Relaxed structures: Mg2YB6

In Mg2YB6, one Y atom in 4 was replaced by Lu or Hf. All runs used one cell of 36 atoms, in which the atoms and the lattice relaxed.

Mg2YB6 (P2/m), relaxed in PBEsol (VASP):
{"group": "P2/m", "cell": {"a": 3.151, "b": 3.653, "c": 8.239, "beta": 101.01}, "sites": [["B", "2n", 0.059, 0.5, 0.1179], ["B", "2n", 0.2767, 0.5, 0.5538], ["B", "2n", 0.386, 0.5, 0.7716], ["Mg", "2m", 0.1694, 0, 0.3389], ["Y", "1d", 0.5, 0, 0]]}

Lu substituting for Y in Mg2YB6 (P2/m), 1 in 4, relaxed in PBEsol (VASP):
{"group": "C2/m", "cell": {"a": 12.581, "b": 7.271, "c": 9.353, "beta": 120.3}, "sites": [["B", "8j", 0.0805, 0.2529, 0.883], ["B", "8j", 0.0828, 0.2501, 0.554], ["B", "8j", 0.0854, 0.2528, 0.2276], ["B", "8j", 0.1643, 0.25, 0.7717], ["B", "8j", 0.1672, 0.2504, 0.446], ["B", "8j", 0.1682, 0.253, 0.117], ["Lu", "2b", 0, 0.5, 0], ["Mg", "4i", 0.0018, 0.5, 0.3381], ["Mg", "4i", 0.0023, 0, 0.3388], ["Mg", "4i", 0.2481, 0.5, 0.6611], ["Mg", "4i", 0.2482, 0, 0.6617], ["Y", "2a", 0, 0, 0], ["Y", "4i", 0.2493, 0, 0]]}

Hf substituting for Y in Mg2YB6 (P2/m), 1 in 4, relaxed in PBEsol (VASP):
{"group": "C2/m", "cell": {"a": 12.567, "b": 7.213, "c": 9.327, "beta": 120.34}, "sites": [["B", "8j", 0.0804, 0.2577, 0.8845], ["B", "8j", 0.0829, 0.2503, 0.5539], ["B", "8j", 0.0847, 0.2592, 0.2259], ["B", "8j", 0.1646, 0.25, 0.772], ["B", "8j", 0.167, 0.2578, 0.1153], ["B", "8j", 0.1676, 0.2511, 0.4463], ["Hf", "2b", 0, 0.5, 0], ["Mg", "4i", 0.0012, 0.5, 0.3371], ["Mg", "4i", 0.0026, 0, 0.3385], ["Mg", "4i", 0.2482, 0, 0.6622], ["Mg", "4i", 0.2485, 0.5, 0.6615], ["Y", "2a", 0, 0, 0], ["Y", "4i", 0.2481, 0, 0]]}
